Tetragonal ZrTaCSi from first principles

ZrTaCSi was built from HfTaCSi (P4/mmm; itself made from TaC by substitution) by replacing Hf by Zr.

GPAW relaxed the cell in PBE, with GPAW's PBE PAW data sets, plane waves to 550 eV, Gaussian smearing of 0.1 eV. A copy was also relaxed with the machine-learned potential MACE-MPA-0.

Computing times, on virtual CPUs of a shared server
Method | k-points | One run
PBE (GPAW) | 11×11×8 | 70 s on 2 CPUs
MACE-MPA-0 | n/a | under 1 s on 1 CPU
One run is the wall time to compute the 4-atom cell from scratch, at fixed geometry with those k-points, plus any analysis of its bands, orbitals and charges, which differs between methods.

A machine-learned potential finds that this structure, once disturbed, distorts and gains at least 138 meV per atom. The density of states is a broadened average over interpolated bands, and can be 20% or more from the value at the Fermi level itself. The formation energy's elemental references include diamond-cubic C. The Fermi velocity is from interpolated bands, which at times puts it 10 to 20% too low.

data_ZrTaCSi
_symmetry_space_group_name_H-M 'P4/mmm'
_symmetry_Int_Tables_number 123
_cell_length_a 3.492
_cell_length_b 3.492
_cell_length_c 4.961
_cell_angle_alpha 90
_cell_angle_beta 90
_cell_angle_gamma 90
loop_
_atom_site_label
_atom_site_fract_x
_atom_site_fract_y
_atom_site_fract_z
C1 0 0 0.5
Si1 0.5 0.5 0
Zr1 0.5 0.5 0.5
Ta1 0 0 0

Property | PBE | MACE-MPA-0
Formation energy (eV/atom) | −0.231 | −0.242
Volume per atom (Å³) | 15.13 | 15.11
Bulk modulus (GPa) | n/a | 171
Density of states at E_F (states/eV per atom) | 0.40 | n/a
Mean Fermi velocity (10⁵ m/s) | 5.6 | n/a

It has no band gap in PBE, and the states at the Fermi level are mainly Ta d and Zr d.

At 0 K, MACE-MPA-0 finds it unstable, with imaginary vibration at the zone centre (down to 121i cm⁻¹).